Relaxed structures: Cd3HgSeTe3

In Cd3HgSeTe3, one Se atom in 4 was replaced by P or Cl. All runs used one cell of 32 atoms, in which the atoms and the lattice relaxed.

Cd3HgSeTe3 (R3m), relaxed in LDA (VASP):
{"group": "R3m", "cell": {"a": 8.964, "c": 10.944}, "sites": [["Cd", "9b", 0.1749, 0.3497, 0.3342], ["Hg", "3a", 0, 0, 0.0006], ["Se", "3a", 0, 0, 0.753], ["Te", "9b", 0.1693, 0.3386, 0.0813]]}

P substituting for Se in Cd3HgSeTe3 (R3m), 1 in 4, relaxed in LDA (VASP):
{"group": "R3m", "cell": {"a": 17.829, "c": 10.938}, "sites": [["Cd", "9b", 0.0762, 0.1524, 0.6719], ["Cd", "9b", 0.173, 0.0865, 0.3359], ["Cd", "18c", 0.0065, 0.2515, 0.0026], ["Hg", "3a", 0, 0, 0.9653], ["Hg", "9b", 0.1677, 0.3354, 0.332], ["P", "3a", 0, 0, 0.7429], ["Se", "9b", 0.1668, 0.3336, 0.0856], ["Te", "9b", 0.0833, 0.1666, 0.418], ["Te", "9b", 0.1633, 0.0817, 0.0834], ["Te", "18c", 0.0036, 0.2514, 0.7493]]}

Cl substituting for Se in Cd3HgSeTe3 (R3m), 1 in 4, relaxed in LDA (VASP):
{"group": "R3m", "cell": {"a": 18.015, "c": 10.995}, "sites": [["Cd", "9b", 0.0826, 0.1652, 0.6609], ["Cd", "9b", 0.1777, 0.0888, 0.3339], ["Cd", "18c", 0.0094, 0.2564, 0.0008], ["Cl", "3a", 0, 0, 0.7307], ["Hg", "3a", 0, 0, 0.0512], ["Hg", "9b", 0.0018, 0.5009, 0.0007], ["Se", "9b", 0.0006, 0.5003, 0.7538], ["Te", "9b", 0.0808, 0.1617, 0.4107], ["Te", "9b", 0.1741, 0.087, 0.0809], ["Te", "18c", 0.0016, 0.2505, 0.7484]]}
